Relaxed structures: Hf2ZrTiO8

In Hf2ZrTiO8, every Ti atom was replaced by Si, V or Ge. Each began in the structure of Hf2ZrTiO8, and the atoms and the lattice relaxed within its symmetry.

Hf2ZrSiO8 (Cmmm), relaxed in r2SCAN (VASP):
{"group": "Cmmm", "cell": {"a": 6.575, "b": 6.612, "c": 6.215}, "sites": [["Hf", "4k", 0, 0, 0.2386], ["O", "4i", 0, 0.2189, 0], ["O", "4j", 0, 0.1906, 0.5], ["O", "8o", 0.1845, 0.5, 0.2174], ["Si", "2b", 0, 0.5, 0], ["Zr", "2c", 0, 0.5, 0.5]]}

Hf2ZrSiO8 (Cmmm), relaxed in PBEsol (Quantum ESPRESSO):
{"group": "Cmmm", "cell": {"a": 6.577, "b": 6.613, "c": 6.206}, "sites": [["Hf", "4k", 0, 0, 0.2392], ["O", "4i", 0, 0.2187, 0], ["O", "4j", 0, 0.1916, 0.5], ["O", "8o", 0.1843, 0.5, 0.2184], ["Si", "2b", 0, 0.5, 0], ["Zr", "2c", 0, 0.5, 0.5]]}

Hf2ZrVO8 (Cmmm), spin-polarized, relaxed in PBEsol (Quantum ESPRESSO):
{"group": "Cmmm", "cell": {"a": 6.708, "b": 6.723, "c": 6.276}, "sites": [["Hf", "4k", 0, 0, 0.2443], ["O", "4g", 0.2085, 0, 0], ["O", "4h", 0.193, 0, 0.5], ["O", "8n", 0, 0.309, 0.2335], ["V", "2b", 0, 0.5, 0], ["Zr", "2c", 0, 0.5, 0.5]]}

Hf2ZrSiO8 (Cmmm), held on the lattice of Hf2ZrTiO8, relaxed in r2SCAN (VASP):
{"group": "Cmmm", "cell": {"a": 6.75, "b": 6.751, "c": 6.327}, "sites": [["Hf", "4k", 0, 0, 0.2385], ["O", "4g", 0.214, 0, 0], ["O", "4h", 0.19, 0, 0.5], ["O", "8n", 0, 0.3172, 0.2175], ["Si", "2b", 0, 0.5, 0], ["Zr", "2c", 0, 0.5, 0.5]]}

Hf2ZrSiO8 (Cmmm), held on the lattice of Hf2ZrTiO8, relaxed in PBEsol (Quantum ESPRESSO):
{"group": "Cmmm", "cell": {"a": 6.738, "b": 6.741, "c": 6.305}, "sites": [["Hf", "4k", 0, 0, 0.2392], ["O", "4i", 0, 0.2144, 0], ["O", "4j", 0, 0.191, 0.5], ["O", "8o", 0.1829, 0.5, 0.2186], ["Si", "2b", 0, 0.5, 0], ["Zr", "2c", 0, 0.5, 0.5]]}
